Monoclinic As4S3Te3 from first principles

As4S3Te3 was modelled from Sb4S3Te3 (C2/m; itself made from Bi2Te3 by substitution) by replacing Sb by As.

VASP relaxed the cell in PBE+D3(BJ), with PBE PAW potentials (S, As, Te), a 450 eV cutoff, Gaussian smearing of 0.1 eV.

Computing times, on virtual CPUs of a shared server
Method | k-points | One run
PBE+D3(BJ) (VASP) | 8×5×8 | 4.2 min on 2 CPUs
One run is the wall time to compute the 10-atom cell from scratch, at fixed geometry with those k-points, plus any analysis of its bands, orbitals and charges, which differs between methods.

A machine-learned potential finds that this structure, once disturbed, distorts and gains at least 28 meV per atom. The formation energy's elemental references include the S8 molecule.

Formation energy (eV/atom): PBE+D3(BJ) gives −0.047
Volume per atom (Å³): PBE+D3(BJ) gives 24.04

It has no band gap in PBE+D3(BJ). Local-orbital optB88-vdW in the program CP2K disagrees on the volume per atom, giving 26.10 Å³.

The crystal is monoclinic (C2/m). Its primitive cell in extended XYZ format, in Å:
10
Lattice="0 3.8335 0 6.4911 0 0.0188 -0.7636 -1.9168 -9.6641" pbc="T T T"
S 0.395 0 -6.69
S 5.332 1.917 -2.955
S 3.246 1.917 0.009
As 1.502 1.917 -7.985
As 0.985 1.917 -1.897
As 4.743 0 -7.748
As 4.225 0 -1.66
Te 2.091 0 -3.601
Te 0 0 0
Te 3.636 1.917 -6.045